Relaxed structures: PtNiGeSi

Biaxial strain was applied to PtNiGeSi in the (010) plane. Positive strain is tensile. Indices refer to the conventional cell of the ordered crystal (Pmm2). On the tetragonal axes of the simpler crystal in which Si and Ge aren't told apart, (010) is of the type {100}. The atoms and the rest of the lattice relaxed, so that the only stress is the imposed one.

PtNiGeSi (P4mm), relaxed in PBE (VASP):
{"group": "P4mm", "cell": {"a": 3.37, "c": 5.0}, "sites": [["Ge", "1b", 0.5, 0.5, 0.8315], ["Ni", "1a", 0, 0, 0.6735], ["Pt", "1b", 0.5, 0.5, 0.3342], ["Si", "1a", 0, 0, 0.1608]]}

PtNiGeSi (P4mm), +1.5% biaxial strain in the (010) plane, relaxed in PBE (VASP):
{"group": "Pmm2", "cell": {"a": 3.293, "b": 3.419, "c": 5.075}, "sites": [["Ge", "1d", 0.5, 0.5, 0.1698], ["Ni", "1a", 0, 0, 0.3244], ["Pt", "1d", 0.5, 0.5, 0.6667], ["Si", "1a", 0, 0, 0.8391]]}

PtNiGeSi (P4mm), +3% biaxial strain in the (010) plane, relaxed in PBE (VASP):
{"group": "Pmm2", "cell": {"a": 3.218, "b": 3.47, "c": 5.15}, "sites": [["Ge", "1d", 0.5, 0.5, 0.1712], ["Ni", "1a", 0, 0, 0.3222], ["Pt", "1d", 0.5, 0.5, 0.6678], ["Si", "1a", 0, 0, 0.8389]]}

PtNiGeSi (P4mm), +4.5% biaxial strain in the (010) plane, relaxed in PBE (VASP):
{"group": "Pmm2", "cell": {"a": 3.154, "b": 3.52, "c": 5.225}, "sites": [["Ge", "1d", 0.5, 0.5, 0.1728], ["Ni", "1a", 0, 0, 0.3197], ["Pt", "1d", 0.5, 0.5, 0.6688], ["Si", "1a", 0, 0, 0.8387]]}

PtNiGeSi (P4mm), +4.5% biaxial strain in the (010) plane, other dimensions held, relaxed in PBE (VASP):
{"group": "Pmm2", "cell": {"a": 3.371, "b": 3.52, "c": 5.225}, "sites": [["Ge", "1d", 0.5, 0.5, 0.1756], ["Ni", "1a", 0, 0, 0.3165], ["Pt", "1d", 0.5, 0.5, 0.6743], ["Si", "1a", 0, 0, 0.8336]]}
